Crystal record: IrRuPtNiSi4 (Ima2)

IrRuPtNiSi4 was derived from Co2PtNiSi4 (Amm2; itself made from NiSi by substitution) by replacing Co by Ir, then replacing 50% of the Ir by Ru in an ordered pattern.

r2SCAN: meta-GGA DFT (VASP), gave the structure
PBEsol: plane-wave DFT (VASP), relaxed for itself
PET-OMat-S: machine-learned potential, relaxed for itself
N12: plane-wave DFT (VASP), relaxed for itself

Computing times, on virtual CPUs of a shared Intel Xeon server
Method | k-points | One run
r2SCAN (VASP) | 6×6×6 | not given
r2SCAN (GPAW) | 6×6×6 | 9.5 min on 8 CPUs
PBEsol (VASP) | 6×6×6 | not given
N12 (VASP) | 6×6×6 | not given
PET-OMat-S | n/a | under 1 s on 1 CPU
One run is the wall time to compute the 16-atom cell from scratch, at fixed geometry with those k-points, plus any analysis of its bands, orbitals and charges, which differs between methods.

The properties listed below are for a state with no moment on Ni. N12 is a nonseparable gradient functional of the Minnesota family, fitted to molecules and solids. The density of states is a broadened average over interpolated bands, and can be 20% or more from the value at the Fermi level itself.

Formation energy (eV/atom): r2SCAN gives −0.524, PBEsol gives −0.603, PET-OMat-S gives −0.520, N12 gives −0.745
Volume per atom (Å³): r2SCAN gives 13.13, PBEsol gives 13.01, PET-OMat-S gives 13.39, N12 gives 12.99
Density of states within 0.4 eV of E_F (states/eV per atom): r2SCAN gives 0.33, PBEsol gives 0.36, N12 gives 0.35

It has no band gap in r2SCAN.

At 0 K, PET-OMat-S finds it unstable, with imaginary vibration at the zone centre (down to 32i cm⁻¹). Its r2SCAN energy of mixing from Ir2PtNiSi4 and Ru2PtNiSi4 in the Amm2 structure is −10 meV/atom.

data_IrRuPtNiSi4
_symmetry_space_group_name_H-M 'Ima2'
_symmetry_Int_Tables_number 46
_cell_length_a 7.035
_cell_length_b 5.935
_cell_length_c 10.066
_cell_angle_alpha 90
_cell_angle_beta 90
_cell_angle_gamma 90
loop_
_atom_site_label
_atom_site_fract_x
_atom_site_fract_y
_atom_site_fract_z
Si1 0 0 0.9184
Si2 0.25 0.2643 0.0775
Si3 0.25 0.7346 0.0836
Si4 0 0 0.4272
Ir1 0.25 0.7468 0.3386
Ru1 0.25 0.2509 0.3369
Ni1 0 0 0.6602
Pt1 0 0 0.1577